Relaxed structures: ZrTiSi4

Films of ZrTiSi4 with (110) faces were cut to different thicknesses. Each has the bulk's composition, and bare surfaces. Indices refer to the conventional cell of the ordered crystal (F222). The in-plane lattice was held at the bulk's, and all atoms relaxed.

ZrTiSi4 (F222), relaxed in PBEsol (GPAW):
{"group": "F222", "cell": {"a": 4.921, "b": 8.405, "c": 8.754}, "sites": [["Si", "8f", 0, 0.1606, 0], ["Si", "8i", 0.25, 0.0925, 0.25], ["Ti", "4d", 0.25, 0.25, 0.75], ["Zr", "4b", 0, 0, 0.5]]}

The (110) surface of ZrTiSi4 (F222), 4.2 Å film, relaxed in PBEsol (GPAW):
12
Lattice="4.87 0 0 0 8.7534 0 0 0 16.4873" pbc="T T F"
Si 4.837 2.836 6.737
Si 2.391 3.786 6.829
Zr 3.665 0.388 6.971
Ti 1.316 6.167 7.217
Si 1.211 0.013 7.935
Si 3.719 6.506 7.889
Si 2.291 2.129 8.599
Si 4.8 4.389 8.552
Ti 4.695 1.79 9.271
Zr 2.346 4.765 9.517
Si 3.62 8.163 9.658
Si 1.174 7.213 9.751

The (110) surface of ZrTiSi4 (F222), 6.4 Å film, relaxed in PBEsol (GPAW):
18
Lattice="4.87 0 0 0 8.7534 0 0 0 18.6104" pbc="T T F"
Si 1.836 4.199 6.492
Si 0.217 2.281 6.643
Zr 3.701 0.079 7.198
Ti 1.292 6.51 7.504
Si 2.405 2.193 7.935
Si 4.781 4.381 7.971
Si 1.238 0.065 8.529
Si 3.742 6.549 8.45
Ti 4.819 2.166 9.305
Zr 2.384 4.41 9.305
Si 3.53 0.065 10.081
Si 1.025 6.549 10.16
Si 4.856 4.381 10.639
Si 2.362 2.193 10.676
Ti 3.476 6.51 11.107
Zr 1.066 0.079 11.412
Si 4.55 2.281 11.968
Si 2.931 4.199 12.119

The (110) surface of ZrTiSi4 (F222), 8.5 Å film, relaxed in PBEsol (GPAW):
24
Lattice="4.87 0 0 0 8.7534 0 0 0 20.7335" pbc="T T F"
Si 1.852 4.143 6.577
Si 0.174 2.263 6.72
Zr 3.652 0.065 7.051
Ti 1.195 6.504 7.321
Si 2.457 2.182 8.003
Si 4.787 4.401 8.072
Si 1.196 0.048 8.439
Si 3.635 6.592 8.453
Ti 4.852 2.204 9.402
Zr 2.389 4.407 9.385
Si 3.545 0.006 9.851
Si 0.993 6.576 9.92
Si 2.531 2.199 10.814
Si 4.85 4.383 10.883
Zr 1.135 0.03 11.349
Ti 3.543 6.581 11.332
Si 4.76 2.215 12.281
Si 2.329 4.424 12.295
Si 3.608 0.024 12.662
Si 1.068 6.559 12.731
Ti 2.33 2.127 13.413
Zr 4.742 4.442 13.683
Si 3.351 6.639 14.013
Si 1.673 8.52 14.157
